Pb5S3Te2 (I4/mmm)

The starting structure is that of Pb5SeTe4 (I4/mmm), with half of the Te replaced by S and Se replaced by S in one ordered arrangement.

We optimised the atoms and lattice with plane-wave LDA in VASP, keeping the symmetry. For comparison we relaxed it with the machine-learned potential PET-MAD-S 1.6 and LAK (VASP).

Computing times, on virtual CPUs of a shared server
Method | k-points | One run
LDA (VASP) | 5×5×5 | 2.1 min on 1 CPU
LAK (VASP) | 5×5×5 | 4.1 min on 2 CPUs
PET-MAD-S 1.6 | n/a | under 1 s on 1 CPU
One run is the wall time to compute the 10-atom cell from scratch, at fixed geometry with those k-points, plus any analysis of its bands, orbitals and charges, which differs between methods.

A machine-learned potential finds that this structure, once disturbed, distorts and gains at least 11 meV per atom. Spin-orbit coupling is left out of the properties listed below, though the crystal holds Pb and Te. The formation energy's elemental references include the S8 molecule.

The crystal is tetragonal (I4/mmm). Its primitive cell in extended XYZ format, in Å:
10
Lattice="-3.0534 0 -3.0534 3.0534 0 -3.0534 -3.0534 -15.123 0" pbc="T T T"
S 0 0 -3.053
S -3.053 -2.9 -3.053
S 0 -12.223 -3.053
Te 0 -6.076 -3.053
Te -3.053 -9.047 -3.053
Pb 0 -9.33 -3.053
Pb 0 -2.88 -3.053
Pb -3.053 -5.793 -3.053
Pb -3.053 -12.243 -3.053
Pb 0 0 0

Method | Band gap (eV) | Formation energy (eV/atom) | Volume per atom (Å³)
LDA | 0.00 | −0.460 | 28.20
PET-MAD-S 1.6 | n/a | −0.584 | 30.18
LAK | 0.66 | n/a | 32.03

It has no band gap in LDA.

At 0 K, PET-MAD-S 1.6 finds it unstable, with imaginary vibration at the zone centre (down to 68i cm⁻¹).